Tetragonal Fe2Ni3Au from first principles

Fe2Ni3Au was modelled from Fe2Ni3Cu (P4/mmm) by replacing Cu by Au.

How was it computed?
The geometry is from PBEsol (our DFT code, 420 eV cutoff) under symmetry constraints. Single-point runs followed with MS-PBEl (VASP). Values from the machine-learned potential SevenNet-l3i5 follow a separate relaxation.

Computing times, on virtual CPUs of a shared AMD EPYC server
Method | k-points | One run
PBEsol (our DFT code) | 16×16×4 | 78 s on 1 CPU
MS-PBEl (VASP) | 16×16×4 | not given
r2SCAN (our DFT code) | 16×16×4 | 60 s on 1 CPU
SevenNet-l3i5 | n/a | under 1 s on 1 CPU
PBEsol+DMFT (w2dynamics) | 20×20×6 | not given
One run is the wall time to compute the 6-atom cell from scratch, at fixed geometry with those k-points, plus any analysis of its bands, orbitals and charges, which differs between methods. DMFT's k-points and times are for primitive cells, which can have fewer atoms, and one run covers its bands and all the iterations of its loop.

MS-PBEl is a meta-GGA “made simple”, meant for molecules on metals. The density of states is a broadened average over interpolated bands, and can be 20% or more from the value at the Fermi level itself. Bulk Fe2Ni3Au was computed with parallel spins. At its relaxed geometry under PBEsol, the lower of two antiparallel starts ends within 15 meV per magnetic atom, so the true order is left open.

Where are the atoms?
Tetragonal, P4/mmm (No. 123), with a = 2.593 Å, c = 10.599 Å
Fe 2g (0, 0, 0.1579)
Ni 1c (1/2, 1/2, 0), 2h (1/2, 1/2, 0.3114)
Au 1b (0, 0, 1/2)

What does the calculation predict?
Property | Method and value
Formation energy (eV/atom) | PBEsol gives 0.034, SevenNet-l3i5 gives −0.011
Spin moment per atom (μB) | PBEsol gives 1.18, MS-PBEl gives 1.28
Volume per atom (Å³) | PBEsol gives 11.88, SevenNet-l3i5 gives 12.66
Bulk modulus (GPa) | PBEsol gives 205, SevenNet-l3i5 gives 191
Density of states at E_F (states/eV per atom) | PBEsol gives 0.82, MS-PBEl gives 0.77
Shear modulus (GPa) | PBEsol gives 78, SevenNet-l3i5 gives 50

It has no band gap in PBEsol, and the states at the Fermi level are mainly Ni d and Fe d. The hybrid HSE06 in our DFT code has no result, as it relaxes the crystal to another structure. The hybrid HSEsol in our DFT code has no result, as it relaxes the crystal to another structure. Dynamical mean-field theory (PBEsol+DMFT in w2dynamics; U = 6.6 eV and J = 0.82 eV on Fe d; U = 8.5 eV and J = 0.93 eV on Ni d) describes the paramagnet at 600 K. Such results depend on U and J. The paramagnet is a bad metal, in which d electrons of Fe scatter too strongly to form quasiparticles, so it has no mass enhancement. It has unscreened d moments of up to 2.3 μB.

What is known of its stability?
At 0 K, PBEsol finds no imaginary vibration at the zone centre. In PBEsol it is unstable against its elements.